Relaxed structures: Sb2Ga2SSe5

A uniaxial stress strained Sb2Ga2SSe5 along [001]. Positive strain is tensile. Indices refer to the conventional cell of the ordered crystal (Cm). The atoms and the rest of the lattice relaxed, so that the only stress is the imposed one.

Sb2Ga2SSe5 (Cm), relaxed in HSE06+D3 (VASP):
{"group": "Cm", "cell": {"a": 19.991, "b": 3.724, "c": 6.884, "beta": 106.83}, "sites": [["Ga", "2a", 0.0927, 0.5, 0.9569], ["Ga", "2a", 0.1014, 0, 0.4662], ["S", "2a", 0.0071, 0, 0.961], ["Sb", "2a", 0.4086, 0.5, 0.581], ["Sb", "2a", 0.4115, 0, 0.079], ["Se", "2a", 0.0083, 0.5, 0.4705], ["Se", "2a", 0.1582, 0, 0.835], ["Se", "2a", 0.1587, 0.5, 0.3251], ["Se", "2a", 0.325, 0, 0.6627], ["Se", "2a", 0.3284, 0.5, 0.1625]]}

Sb2Ga2SSe5 (Cm), -1.5% uniaxial strain along [001], relaxed in HSE06+D3 (VASP):
{"group": "Cm", "cell": {"a": 20.031, "b": 3.736, "c": 6.782, "beta": 106.67}, "sites": [["Ga", "2a", 0.0925, 0.5, 0.9577], ["Ga", "2a", 0.1012, 0, 0.4666], ["S", "2a", 0.0074, 0, 0.9654], ["Sb", "2a", 0.4079, 0.5, 0.5758], ["Sb", "2a", 0.4123, 0, 0.0755], ["Se", "2a", 0.0084, 0.5, 0.4736], ["Se", "2a", 0.1583, 0, 0.8384], ["Se", "2a", 0.1591, 0.5, 0.3285], ["Se", "2a", 0.3244, 0, 0.6591], ["Se", "2a", 0.3286, 0.5, 0.1594]]}

Sb2Ga2SSe5 (Cm), -1.5% uniaxial strain along [001], relaxed in rev-vdW-DF2 (VASP):
{"group": "Cm", "cell": {"a": 19.763, "b": 3.801, "c": 6.794, "beta": 107.52}, "sites": [["Ga", "2a", 0.0937, 0.5, 0.9527], ["Ga", "2a", 0.1039, 0, 0.466], ["S", "2a", 0.0073, 0, 0.9732], ["Sb", "2a", 0.4066, 0.5, 0.5721], ["Sb", "2a", 0.4096, 0, 0.0697], ["Se", "2a", 0.0096, 0.5, 0.4836], ["Se", "2a", 0.1637, 0.5, 0.3316], ["Se", "2a", 0.1637, 0, 0.8447], ["Se", "2a", 0.3192, 0, 0.654], ["Se", "2a", 0.3225, 0.5, 0.1523]]}

Sb2Ga2SSe5 (Cm), -1.5% uniaxial strain along [001], relaxed in r2SCAN+D3(BJ) (VASP):
{"group": "Cm", "cell": {"a": 19.844, "b": 3.749, "c": 6.772, "beta": 107.01}, "sites": [["Ga", "2a", 0.0939, 0.5, 0.9585], ["Ga", "2a", 0.1023, 0, 0.4676], ["S", "2a", 0.0079, 0, 0.9686], ["Sb", "2a", 0.4068, 0.5, 0.5728], ["Sb", "2a", 0.411, 0, 0.0717], ["Se", "2a", 0.0089, 0.5, 0.4767], ["Se", "2a", 0.1609, 0, 0.8414], ["Se", "2a", 0.1614, 0.5, 0.3314], ["Se", "2a", 0.3215, 0, 0.6558], ["Se", "2a", 0.3255, 0.5, 0.1554]]}

Sb2Ga2SSe5 (Cm), -0.75% uniaxial strain along [001], relaxed in HSE06+D3 (VASP):
{"group": "Cm", "cell": {"a": 19.999, "b": 3.729, "c": 6.833, "beta": 106.7}, "sites": [["Ga", "2a", 0.0927, 0.5, 0.9575], ["Ga", "2a", 0.1013, 0, 0.4663], ["S", "2a", 0.0072, 0, 0.9631], ["Sb", "2a", 0.408, 0.5, 0.5782], ["Sb", "2a", 0.4121, 0, 0.0776], ["Se", "2a", 0.0083, 0.5, 0.4718], ["Se", "2a", 0.1583, 0, 0.8364], ["Se", "2a", 0.159, 0.5, 0.3266], ["Se", "2a", 0.3246, 0, 0.6612], ["Se", "2a", 0.3285, 0.5, 0.1615]]}

Sb2Ga2SSe5 (Cm), -0.75% uniaxial strain along [001], relaxed in rev-vdW-DF2 (VASP):
{"group": "Cm", "cell": {"a": 19.753, "b": 3.79, "c": 6.846, "beta": 107.41}, "sites": [["Ga", "2a", 0.0941, 0.5, 0.955], ["Ga", "2a", 0.1039, 0, 0.4668], ["S", "2a", 0.0073, 0, 0.9701], ["Sb", "2a", 0.4065, 0.5, 0.5729], ["Sb", "2a", 0.4097, 0, 0.0708], ["Se", "2a", 0.0093, 0.5, 0.48], ["Se", "2a", 0.1635, 0, 0.843], ["Se", "2a", 0.1637, 0.5, 0.3309], ["Se", "2a", 0.3194, 0, 0.656], ["Se", "2a", 0.3228, 0.5, 0.1545]]}

Sb2Ga2SSe5 (Cm), -0.75% uniaxial strain along [001], relaxed in r2SCAN+D3(BJ) (VASP):
{"group": "Cm", "cell": {"a": 19.824, "b": 3.742, "c": 6.824, "beta": 107.08}, "sites": [["Ga", "2a", 0.0942, 0.5, 0.9598], ["Ga", "2a", 0.1023, 0, 0.4682], ["S", "2a", 0.0078, 0, 0.9663], ["Sb", "2a", 0.4068, 0.5, 0.5741], ["Sb", "2a", 0.4108, 0, 0.0728], ["Se", "2a", 0.0087, 0.5, 0.4743], ["Se", "2a", 0.1608, 0, 0.8402], ["Se", "2a", 0.1614, 0.5, 0.3308], ["Se", "2a", 0.3216, 0, 0.6569], ["Se", "2a", 0.3255, 0.5, 0.1567]]}

Sb2Ga2SSe5 (Cm), +0.75% uniaxial strain along [001], relaxed in HSE06+D3 (VASP):
{"group": "Cm", "cell": {"a": 19.981, "b": 3.719, "c": 6.937, "beta": 106.9}, "sites": [["Ga", "2a", 0.0928, 0.5, 0.956], ["Ga", "2a", 0.1014, 0, 0.4656], ["S", "2a", 0.007, 0, 0.9588], ["Sb", "2a", 0.4091, 0.5, 0.5842], ["Sb", "2a", 0.4112, 0, 0.0814], ["Se", "2a", 0.0083, 0.5, 0.4691], ["Se", "2a", 0.1581, 0, 0.8329], ["Se", "2a", 0.1584, 0.5, 0.3229], ["Se", "2a", 0.3255, 0, 0.6649], ["Se", "2a", 0.3283, 0.5, 0.1643]]}

Sb2Ga2SSe5 (Cm), +0.75% uniaxial strain along [001], relaxed in rev-vdW-DF2 (VASP):
{"group": "Cm", "cell": {"a": 19.699, "b": 3.776, "c": 6.95, "beta": 107.41}, "sites": [["Ga", "2a", 0.0947, 0.5, 0.9572], ["Ga", "2a", 0.104, 0, 0.4677], ["S", "2a", 0.0071, 0, 0.9655], ["Sb", "2a", 0.4063, 0.5, 0.575], ["Sb", "2a", 0.4096, 0, 0.0729], ["Se", "2a", 0.0089, 0.5, 0.4752], ["Se", "2a", 0.1634, 0, 0.8401], ["Se", "2a", 0.1637, 0.5, 0.329], ["Se", "2a", 0.3195, 0, 0.6595], ["Se", "2a", 0.3229, 0.5, 0.1579]]}

Sb2Ga2SSe5 (Cm), +0.75% uniaxial strain along [001], relaxed in r2SCAN+D3(BJ) (VASP):
{"group": "Cm", "cell": {"a": 19.778, "b": 3.73, "c": 6.927, "beta": 107.29}, "sites": [["Ga", "2a", 0.0946, 0.5, 0.96], ["Ga", "2a", 0.1024, 0, 0.468], ["S", "2a", 0.0078, 0, 0.9624], ["Sb", "2a", 0.407, 0.5, 0.5779], ["Sb", "2a", 0.4104, 0, 0.0759], ["Se", "2a", 0.0086, 0.5, 0.471], ["Se", "2a", 0.1607, 0, 0.8372], ["Se", "2a", 0.1611, 0.5, 0.3284], ["Se", "2a", 0.3219, 0, 0.6597], ["Se", "2a", 0.3255, 0.5, 0.1595]]}

Sb2Ga2SSe5 (Cm), +1.5% uniaxial strain along [001], relaxed in HSE06+D3 (VASP):
{"group": "Cm", "cell": {"a": 19.961, "b": 3.713, "c": 6.988, "beta": 107.01}, "sites": [["Ga", "2a", 0.0929, 0.5, 0.955], ["Ga", "2a", 0.1014, 0, 0.465], ["S", "2a", 0.0069, 0, 0.9567], ["Sb", "2a", 0.4095, 0.5, 0.5874], ["Sb", "2a", 0.4107, 0, 0.0834], ["Se", "2a", 0.0083, 0.5, 0.4681], ["Se", "2a", 0.1581, 0, 0.8309], ["Se", "2a", 0.1581, 0.5, 0.3209], ["Se", "2a", 0.3258, 0, 0.6669], ["Se", "2a", 0.3281, 0.5, 0.1655]]}

Sb2Ga2SSe5 (Cm), +1.5% uniaxial strain along [001], relaxed in rev-vdW-DF2 (VASP):
{"group": "Cm", "cell": {"a": 19.674, "b": 3.77, "c": 7.001, "beta": 107.48}, "sites": [["Ga", "2a", 0.0949, 0.5, 0.9575], ["Ga", "2a", 0.1041, 0, 0.4679], ["S", "2a", 0.007, 0, 0.9635], ["Sb", "2a", 0.4064, 0.5, 0.5765], ["Sb", "2a", 0.4094, 0, 0.0741], ["Se", "2a", 0.0087, 0.5, 0.4734], ["Se", "2a", 0.1633, 0, 0.8387], ["Se", "2a", 0.1636, 0.5, 0.328], ["Se", "2a", 0.3197, 0, 0.661], ["Se", "2a", 0.3229, 0.5, 0.1594]]}

Sb2Ga2SSe5 (Cm), +1.5% uniaxial strain along [001], relaxed in r2SCAN+D3(BJ) (VASP):
{"group": "Cm", "cell": {"a": 19.757, "b": 3.724, "c": 6.979, "beta": 107.42}, "sites": [["Ga", "2a", 0.0948, 0.5, 0.96], ["Ga", "2a", 0.1024, 0, 0.4678], ["S", "2a", 0.0077, 0, 0.9606], ["Sb", "2a", 0.4072, 0.5, 0.5801], ["Sb", "2a", 0.4101, 0, 0.0775], ["Se", "2a", 0.0085, 0.5, 0.4695], ["Se", "2a", 0.1607, 0, 0.8357], ["Se", "2a", 0.161, 0.5, 0.3271], ["Se", "2a", 0.3221, 0, 0.661], ["Se", "2a", 0.3254, 0.5, 0.1607]]}

Sb2Ga2SSe5 (Cm), +1.5% uniaxial strain along [001], other dimensions held, relaxed in HSE06+D3 (VASP):
{"group": "Cm", "cell": {"a": 20.017, "b": 3.724, "c": 6.988, "beta": 107.01}, "sites": [["Ga", "2a", 0.0926, 0.5, 0.9555], ["Ga", "2a", 0.101, 0, 0.4649], ["S", "2a", 0.0069, 0, 0.9572], ["Sb", "2a", 0.4096, 0.5, 0.5867], ["Sb", "2a", 0.4113, 0, 0.0834], ["Se", "2a", 0.0082, 0.5, 0.4681], ["Se", "2a", 0.1574, 0, 0.831], ["Se", "2a", 0.1576, 0.5, 0.3212], ["Se", "2a", 0.3263, 0, 0.6664], ["Se", "2a", 0.329, 0.5, 0.1654]]}

Sb2Ga2SSe5 (Cm), +1.5% uniaxial strain along [001], other dimensions held, relaxed in rev-vdW-DF2 (VASP):
{"group": "Cm", "cell": {"a": 19.754, "b": 3.783, "c": 7.001, "beta": 107.64}, "sites": [["Ga", "2a", 0.0945, 0.5, 0.9576], ["Ga", "2a", 0.1038, 0, 0.4684], ["S", "2a", 0.0069, 0, 0.9639], ["Sb", "2a", 0.4068, 0.5, 0.5761], ["Sb", "2a", 0.4096, 0, 0.0736], ["Se", "2a", 0.0087, 0.5, 0.4741], ["Se", "2a", 0.1628, 0, 0.8398], ["Se", "2a", 0.163, 0.5, 0.3289], ["Se", "2a", 0.3204, 0, 0.6596], ["Se", "2a", 0.3235, 0.5, 0.158]]}

Sb2Ga2SSe5 (Cm), +1.5% uniaxial strain along [001], other dimensions held, relaxed in r2SCAN+D3(BJ) (VASP):
{"group": "Cm", "cell": {"a": 19.827, "b": 3.736, "c": 6.979, "beta": 107.41}, "sites": [["Ga", "2a", 0.0944, 0.5, 0.9598], ["Ga", "2a", 0.1021, 0, 0.4677], ["S", "2a", 0.0076, 0, 0.9608], ["Sb", "2a", 0.4077, 0.5, 0.5802], ["Sb", "2a", 0.4103, 0, 0.0776], ["Se", "2a", 0.0085, 0.5, 0.4698], ["Se", "2a", 0.1601, 0, 0.8357], ["Se", "2a", 0.1604, 0.5, 0.3271], ["Se", "2a", 0.3228, 0, 0.6608], ["Se", "2a", 0.3261, 0.5, 0.1605]]}
